Crystal record: RuAu7 (I4/mmm)

RuAu7 was derived from CoPd7 (Fm-3m) by replacing Pd by Au, then replacing Co by Ru.

Method
The geometry is from PBEsol (our DFT code, 420 eV cutoff) under symmetry constraints. Single-point runs followed with r2SCAN (VASP). Values from the hybrid HSE06 (our DFT code) and the hybrid HSE12s (our DFT code) follow a separate relaxation.

Computing times, on virtual CPUs of a shared Intel Xeon server
Method | k-points | One run
PBEsol (our DFT code) | 6×6×4 | 2.8 min on 2 CPUs
r2SCAN (VASP) | 6×6×4 | not given
HSE06 (our DFT code) | 6×6×4 | 2.5 min on 16 CPUs
HSE12s (our DFT code) | 6×6×4 | 3.1 min on 16 CPUs
PBEsol+DMFT (w2dynamics) | 8×8×8 | not given
One run is the wall time to compute the 16-atom cell from scratch, at fixed geometry with those k-points, plus any analysis of its bands, orbitals and charges, which differs between methods. DMFT's k-points and times are for primitive cells, which can have fewer atoms, and one run covers its bands and all the iterations of its loop.

HSE06 tends to make a metal's bands too wide and its moments too large, so a GGA is often nearer to measurement. HSE12s tends to make a metal's bands too wide and its moments too large, so a GGA is often nearer to measurement. HSE12s is a refit of the screened hybrid HSE06, with more exact exchange of half the range. The density of states is a broadened average over interpolated bands, and can be 20% or more from the value at the Fermi level itself. Bulk RuAu7 was computed with one antiparallel order, which can lower its symmetry. At its relaxed geometry under PBEsol, the parallel order ends about 15 meV per magnetic atom higher, and no other order was tried.

Structure
The crystal is tetragonal (I4/mmm). Its 16-atom cell in POSCAR format:
RuAu7
1.0
0 4.0669 4.0669
0 -4.0669 4.0669
8.0158 0 0
Ru Au
2 14
Direct
0 0 0
0.5 0.5 0.5
0 0 0.5
0.5 0 0
0.75 0.75 0.25
0.5 0 0.5
0.25 0.25 0.25
0.75 0.25 0.25
0.25 0.75 0.25
0.5 0.5 0
0 0.5 0.5
0.25 0.25 0.75
0 0.5 0
0.75 0.75 0.75
0.25 0.75 0.75
0.75 0.25 0.75

Properties
Property | Method and value
Formation energy (eV/atom) | PBEsol gives 0.220, HSE06 gives 0.179
Volume per atom (Å³) | PBEsol gives 16.57, HSE06 gives 17.36, HSE12s gives 17.43
Bulk modulus (GPa) | PBEsol gives 180
Density of states within 0.4 eV of E_F (states/eV per atom) | PBEsol gives 0.78, HSE06 gives 0.39, r2SCAN gives 0.56, HSE12s gives 0.39
Shear modulus (GPa) | PBEsol gives 18
Debye temperature from elasticity (K) | PBEsol gives 130

It has no band gap in PBEsol, and the states at the Fermi level are mainly Ru d and Au d. It has none in HSE06 or HSE12s either. Dynamical mean-field theory (PBEsol+DMFT in w2dynamics; U = 4.7 eV and J = 0.62 eV on Ru d) describes the paramagnet at 600 K. Such results depend on U and J. The paramagnet is a Fermi liquid. It has a mass enhancement of 1.4 and unscreened d moments of up to 0.8 μB.

Stability
The machine-learned potential SevenNet-0 relaxes the crystal into a higher symmetry, or very nearly so. In PBEsol it is unstable against its elements.